Relaxed structures: HfAl3

In HfAl3, one Hf atom in 8 was replaced by Ti, Zr or Mo. All runs used one cell of 32 atoms, in which the atoms and the lattice relaxed.

Ti substituting for Hf in HfAl3 (C2/m), 1 in 8, relaxed in PBEsol (VASP):
32
Lattice="0.001 -7.9073 -0.0006 7.9073 -0.001 0.0006 -1.9759 -1.9759 8.5076" pbc="T T T"
Al 1.981 -7.907 0.004
Al 5.928 -7.906 0.005
Al 0.001 -5.927 0.004
Al 3.954 -5.911 0.02
Al 1.998 -3.954 0.02
Al 5.911 -3.956 0.02
Al 0.002 -1.98 0.005
Al 3.952 -1.998 0.02
Hf 0 -7.908 2.035
Hf 3.955 -7.909 2.033
Hf 0 -3.953 2.033
Ti 3.954 -3.954 2.022
Al 2.006 -5.902 2.121
Al 5.903 -5.903 2.123
Al 2.005 -2.006 2.123
Al 5.902 -2.006 2.124
Al 1.981 -7.908 4.246
Al 5.929 -7.907 4.248
Al 0 -5.928 4.246
Al 3.955 -5.917 4.237
Al 1.991 -3.953 4.237
Al 5.918 -3.955 4.239
Al 0.001 -1.979 4.248
Al 3.954 -1.99 4.239
Al 0.003 -7.905 6.389
Al 3.954 -7.906 6.384
Al 0.003 -3.954 6.384
Al 3.954 -3.955 6.39
Hf 1.98 -5.928 6.463
Hf 5.931 -5.929 6.475
Hf 1.98 -1.978 6.475
Hf 5.93 -1.978 6.477

Zr substituting for Hf in HfAl3 (C2/m), 1 in 8, relaxed in PBEsol (VASP):
32
Lattice="0.0012 -7.9346 -0.0008 7.9346 -0.0012 0.0008 -1.9825 -1.9825 8.546" pbc="T T T"
Hf 0.001 -7.934 2.044
Hf 3.968 -7.935 2.043
Hf 0.001 -3.968 2.043
Zr 3.968 -3.968 2.035
Al 1.981 -5.954 2.132
Al 5.955 -5.955 2.131
Al 1.981 -1.981 2.131
Al 5.955 -1.981 2.132
Al 1.984 -7.935 4.275
Al 5.954 -7.935 4.274
Al 0.001 -5.952 4.275
Al 3.969 -5.956 4.279
Al 1.98 -3.967 4.279
Al 5.957 -3.968 4.278
Al 0.001 -1.982 4.274
Al 3.968 -1.979 4.278
Al 0.002 -7.934 6.415
Al 3.97 -7.935 6.416
Al 0.001 -3.966 6.416
Al 3.969 -3.967 6.412
Hf 1.985 -5.951 6.508
Hf 5.953 -5.951 6.502
Hf 1.984 -1.983 6.502
Hf 5.953 -1.983 6.503
Al -1.982 -7.934 8.544
Al 1.986 -7.94 8.54
Al 3.975 -5.95 8.54
Al -0.004 -5.95 8.54
Al -1.983 -3.965 8.545
Al 1.986 -3.96 8.54
Al 0 -1.983 8.545
Al 3.969 -1.984 8.545

Mo substituting for Hf in HfAl3 (C2/m), 1 in 8, relaxed in PBEsol (VASP):
32
Lattice="-0.0007 -7.89 0.0018 7.89 0.0007 -0.0018 -1.9746 -1.9746 8.4947" pbc="T T T"
Al 1.982 -7.888 0.007
Al 5.905 -7.883 0.005
Al 0.001 -5.907 0.007
Al 3.943 -5.883 0.019
Al 5.882 -3.951 0.018
Al 2.006 -3.947 0.019
Al 0.006 -1.984 0.005
Al 3.939 -2.007 0.018
Hf -0.002 -7.891 2.033
Hf 3.945 -7.892 2.034
Hf -0.003 -3.944 2.034
Al 2.006 -5.883 2.124
Al 5.882 -5.884 2.125
Mo 3.95 -3.939 2.054
Al 2.006 -2.007 2.125
Al 5.884 -2.005 2.133
Al 1.975 -7.893 4.226
Al 5.91 -7.889 4.232
Al -0.004 -5.915 4.226
Al 3.948 -5.904 4.232
Al 1.985 -3.941 4.232
Al 5.901 -3.946 4.238
Al 0 -1.979 4.232
Al 3.943 -1.988 4.238
Al 0 -7.889 6.377
Al 3.939 -7.888 6.393
Hf 1.971 -5.918 6.411
Hf 5.913 -5.918 6.441
Al 0.002 -3.95 6.393
Al 3.94 -3.949 6.401
Hf 1.971 -1.976 6.441
Hf 5.913 -1.976 6.465
